Relaxed structures: CdSiAs2

The Si and Cd atoms of CdSiAs2 were arranged in different patterns on the sites that they share. All patterns used one cell of 16 atoms with 8 of these sites, and the atoms and the lattice relaxed.

CdSiAs2 (Fdd2), relaxed in PBEsol (VASP):
{"group": "Fdd2", "cell": {"a": 8.322, "b": 8.322, "c": 10.977}, "sites": [["As", "16b", 0.0186, 0.2686, 0.125], ["Cd", "8a", 0, 0, 0.25], ["Si", "8a", 0, 0, 0.75]]}

CdSiAs2 (Cm), relaxed in PBEsol (VASP):
{"group": "Cm", "cell": {"a": 7.15, "b": 4.057, "c": 7.181, "beta": 109.56}, "sites": [["As", "2a", 0.3722, 0.5, 0.6154], ["As", "2a", 0.3796, 0, 0.1446], ["Cd", "2a", 0.0035, 0, 0.0077], ["Si", "2a", 0.4946, 0, 0.4824]]}

CdSiAs2 (Pmn21), relaxed in PBEsol (VASP):
{"group": "Pmn2_1", "cell": {"a": 4.064, "b": 8.235, "c": 5.761}, "sites": [["As", "2a", 0, 0.3886, 0.7195], ["As", "2a", 0, 0.8622, 0.789], ["Cd", "2a", 0, 0.1379, 0.0139], ["Si", "2a", 0, 0.6171, 0.9776]]}
